Relaxed structures: SrIr2Zn

One point defect at a time was put into SrIr2Zn: Zn vacancy; Ir vacancy; Sr interstitial. The perfect cell has 32 atoms. Its lattice was held, and the atoms relaxed.

A neutral Zn vacancy in SrIr2Zn (R-3m), 32-atom cell, relaxed in r2SCAN:
{"group": "R-3m", "cell": {"a": 8.829, "c": 32.4}, "sites": [["Ir", "6c", 0, 0, 0.1613], ["Ir", "6c", 0, 0, 0.3388], ["Ir", "18h", 0.0001, 0.5, 0.1611], ["Ir", "18h", 0.01, 0.505, 0.6612], ["Sr", "6c", 0, 0, 0.2503], ["Sr", "18h", 0.0027, 0.5014, 0.7498], ["Zn", "3b", 0, 0, 0.5], ["Zn", "9d", 0, 0.5, 0.5], ["Zn", "9e", 0, 0.5, 0]]}

A neutral Zn vacancy in SrIr2Zn (R-3m), 32-atom cell, relaxed in PBEsol:
{"group": "R-3m", "cell": {"a": 8.794, "c": 32.13}, "sites": [["Ir", "6c", 0, 0, 0.1615], ["Ir", "6c", 0, 0, 0.3389], ["Ir", "18h", 0.0001, 0.5, 0.6611], ["Ir", "18h", 0.0098, 0.5049, 0.161], ["Sr", "6c", 0, 0, 0.2499], ["Sr", "18h", 0.0033, 0.5016, 0.2497], ["Zn", "3a", 0, 0, 0], ["Zn", "9d", 0, 0.5, 0.5], ["Zn", "9e", 0, 0.5, 0]]}

A neutral Ir vacancy in SrIr2Zn (R-3m), 32-atom cell, relaxed in r2SCAN:
{"group": "R3m", "cell": {"a": 8.829, "c": 32.4}, "sites": [["Ir", "3a", 0, 0, 0.4125], ["Ir", "3a", 0, 0, 0.5897], ["Ir", "3a", 0, 0, 0.9143], ["Ir", "9b", 0, 0.5, 0.9104], ["Ir", "9b", 0.0094, 0.5047, 0.0896], ["Ir", "9b", 0.0138, 0.5069, 0.409], ["Ir", "9b", 0.1669, 0.3337, 0.922], ["Sr", "3a", 0, 0, 0.008], ["Sr", "3a", 0, 0, 0.5014], ["Sr", "9b", 0.0115, 0.5058, 0.4997], ["Sr", "9b", 0.1668, 0.3335, 0.3329], ["Zn", "3a", 0, 0, 0.2475], ["Zn", "3a", 0, 0, 0.7456], ["Zn", "9b", 0.0002, 0.5001, 0.2513], ["Zn", "9b", 0.0248, 0.5124, 0.749]]}

A neutral Ir vacancy in SrIr2Zn (R-3m), 32-atom cell, relaxed in PBEsol:
{"group": "R3m", "cell": {"a": 8.794, "c": 32.13}, "sites": [["Ir", "3a", 0, 0, 0.0857], ["Ir", "3a", 0, 0, 0.4101], ["Ir", "3a", 0, 0, 0.5875], ["Ir", "9b", 0.0001, 0.5, 0.0897], ["Ir", "9b", 0.0005, 0.5002, 0.4113], ["Ir", "9b", 0.1712, 0.3424, 0.2437], ["Ir", "9b", 0.1734, 0.3467, 0.9245], ["Sr", "3a", 0, 0, 0.4986], ["Sr", "3a", 0, 0, 0.9918], ["Sr", "9b", 0.0005, 0.5003, 0.0004], ["Sr", "9b", 0.1728, 0.3455, 0.8337], ["Zn", "3a", 0, 0, 0.2545], ["Zn", "3a", 0, 0, 0.7527], ["Zn", "9b", 0.1668, 0.3335, 0.0818], ["Zn", "9b", 0.1788, 0.3575, 0.5843]]}

A neutral Sr interstitial in SrIr2Zn (R-3m), 32-atom cell, relaxed in r2SCAN:
{"group": "R3m", "cell": {"a": 8.829, "c": 32.4}, "sites": [["Ir", "3a", 0, 0, 0.0899], ["Ir", "3a", 0, 0, 0.4104], ["Ir", "3a", 0, 0, 0.5869], ["Ir", "3a", 0, 0, 0.9081], ["Ir", "9b", 0.003, 0.5015, 0.9093], ["Ir", "9b", 0.1672, 0.3344, 0.4218], ["Ir", "9b", 0.1675, 0.3349, 0.7429], ["Ir", "9b", 0.1691, 0.3381, 0.9204], ["Sr", "3a", 0, 0, 0.185], ["Sr", "3a", 0, 0, 0.4987], ["Sr", "3a", 0, 0, 0.9999], ["Sr", "9b", 0.065, 0.5325, 0.4966], ["Sr", "9b", 0.1722, 0.3445, 0.3329], ["Zn", "3a", 0, 0, 0.2731], ["Zn", "3a", 0, 0, 0.7433], ["Zn", "9b", 0.1667, 0.3334, 0.0847], ["Zn", "9b", 0.167, 0.3339, 0.5826]]}

A neutral Sr interstitial in SrIr2Zn (R-3m), 32-atom cell, relaxed in PBEsol:
{"group": "R3m", "cell": {"a": 8.794, "c": 32.13}, "sites": [["Ir", "3a", 0, 0, 0.0899], ["Ir", "3a", 0, 0, 0.41], ["Ir", "3a", 0, 0, 0.5919], ["Ir", "3a", 0, 0, 0.9131], ["Ir", "9b", 0.0009, 0.5005, 0.4115], ["Ir", "9b", 0.0017, 0.5008, 0.0906], ["Ir", "9b", 0.005, 0.5025, 0.9129], ["Ir", "9b", 0.1684, 0.3367, 0.9241], ["Sr", "3a", 0, 0, 0.0014], ["Sr", "3a", 0, 0, 0.3145], ["Sr", "3a", 0, 0, 0.5001], ["Sr", "9b", 0.0122, 0.5061, 0.5006], ["Sr", "9b", 0.1993, 0.3986, 0.3367], ["Zn", "3a", 0, 0, 0.2259], ["Zn", "3a", 0, 0, 0.7568], ["Zn", "9b", 0.0001, 0.5, 0.7483], ["Zn", "9b", 0.0005, 0.5003, 0.2509]]}
